Zn6S2TeSe3 (P1)

Zn6S2TeSe3 was derived from Zn3SSe2 (Cc) by replacing 25% of the Se by Te in an ordered pattern.

Method
r2SCAN: meta-GGA DFT (our DFT code), gave the structure
G0W0@r2SCAN: many-body GW (VASP), at the r2SCAN geometry
PBEsol: plane-wave DFT (our DFT code), relaxed for itself

Computing times, on virtual CPUs of a shared AMD EPYC server
Method | k-points | One run
r2SCAN (our DFT code) | 5×5×4 | 2.8 min on 2 CPUs
PBEsol (our DFT code) | 5×5×4 | 2.5 min on 1 CPU
OFR2 (VASP) | 5×5×4 | not given
N12-SX (VASP) | 3×3×2 | not given
HSE06 (our DFT code) | 3×3×2 | 2.7 min on 1 CPU
G0W0@r2SCAN (VASP) | 2×2×2 | not given
evGW0@r2SCAN (VASP) | 2×2×2 | not given
One run is the wall time to compute the 12-atom cell from scratch, at fixed geometry with those k-points, plus any analysis of its bands, orbitals and charges, which differs between methods.

The G0W0@r2SCAN gap is rough, as its basis and k-mesh aren't fully converged. Spin-orbit coupling is left out of the properties listed below, though the crystal holds Te. The formation energy's elemental references include the S8 molecule.

Structure
The crystal is triclinic, P1 (No. 1), with a = 6.905 Å, b = 6.913 Å, c = 6.917 Å, α = 60.0°, β = 80.5°, γ = 70.6°. Its sites are S (0.135, 0.037, 0.161), (0.633, 0.199, 0.837); Zn (0.994, 0.094, 0.845), (0.500, 0.923, 0.154), (0.512, 0.239, 0.514), (0.008, 0.756, 0.468), (0.009, 0.382, 0.186), (0.530, 0.560, 0.833); Te (0.133, 0.702, 0.832); Se (0.633, 0.532, 0.173), (0.633, 0.872, 0.491), (0.134, 0.364, 0.506).

Stability
At 0 K, r2SCAN finds no imaginary vibration at the zone centre. Its r2SCAN energy of mixing from Zn3SSe2 and Zn3STe2 in the Cc structure is +9 meV/atom.

Properties
Method | Band gap (eV) | Formation energy (eV/atom) | Volume per atom (Å³) | Mean static permittivity
r2SCAN | 1.90 | −0.829 | 22.49 | 9.5
G0W0@r2SCAN | 2.64 | n/a | n/a | n/a
PBEsol | 1.31 | −0.659 | 22.08 | 10.3

In r2SCAN the gap is direct; the valence edge is mainly Se p and Te p. The self-consistent evGW0@r2SCAN in the program VASP gives a band gap of 2.82 eV.